Relaxed structures: InAlSb2

In InAlSb2, every In atom was replaced by Ga, Tl or Bi. Each began in the structure of InAlSb2, and the atoms and the lattice relaxed within its symmetry.

InAlSb2 (P-4m2), relaxed in revPBE (GPAW):
{"group": "P-4m2", "cell": {"a": 4.563, "c": 6.452}, "sites": [["Al", "1a", 0, 0, 0], ["In", "1c", 0.5, 0.5, 0.5], ["Sb", "2g", 0, 0.5, 0.2327]]}

InAlSb2 (P-4m2), relaxed in r2SCAN+rVV10 (VASP):
{"group": "P-4m2", "cell": {"a": 4.486, "c": 6.338}, "sites": [["Al", "1a", 0, 0, 0], ["In", "1c", 0.5, 0.5, 0.5], ["Sb", "2g", 0, 0.5, 0.2333]]}

TlAlSb2 (P-4m2), relaxed in PBE (CP2K):
{"group": "P-4m2", "cell": {"a": 4.593, "c": 6.564}, "sites": [["Al", "1a", 0, 0, 0], ["Sb", "2g", 0, 0.5, 0.2251], ["Tl", "1c", 0.5, 0.5, 0.5]]}

BiAlSb2 (P-4m2), unstable to distortion according to a learned potential, relaxed in revPBE (GPAW):
{"group": "P-4m2", "cell": {"a": 4.624, "c": 7.025}, "sites": [["Al", "1a", 0, 0, 0], ["Bi", "1c", 0.5, 0.5, 0.5], ["Sb", "2g", 0, 0.5, 0.2076]]}

BiAlSb2 (P-4m2), unstable to distortion according to a learned potential, relaxed in r2SCAN+rVV10 (VASP):
{"group": "P-4m2", "cell": {"a": 4.509, "c": 7.002}, "sites": [["Al", "1a", 0, 0, 0], ["Bi", "1c", 0.5, 0.5, 0.5], ["Sb", "2g", 0, 0.5, 0.207]]}

BiAlSb2 (P-4m2), unstable to distortion according to a learned potential, relaxed in PBE (CP2K):
{"group": "P-4m2", "cell": {"a": 4.592, "c": 7.031}, "sites": [["Al", "1a", 0, 0, 0], ["Bi", "1c", 0.5, 0.5, 0.5], ["Sb", "2g", 0, 0.5, 0.207]]}

TlAlSb2 (P-4m2), held on the lattice of InAlSb2, relaxed in PBEsol (VASP):
{"group": "P-4m2", "cell": {"a": 4.487, "c": 6.323}, "sites": [["Al", "1a", 0, 0, 0], ["Sb", "2g", 0, 0.5, 0.2281], ["Tl", "1c", 0.5, 0.5, 0.5]]}

TlAlSb2 (P-4m2), held on the lattice of InAlSb2, relaxed in PBE (CP2K):
{"group": "P-4m2", "cell": {"a": 4.55, "c": 6.436}, "sites": [["Al", "1a", 0, 0, 0], ["Sb", "2g", 0, 0.5, 0.2251], ["Tl", "1c", 0.5, 0.5, 0.5]]}
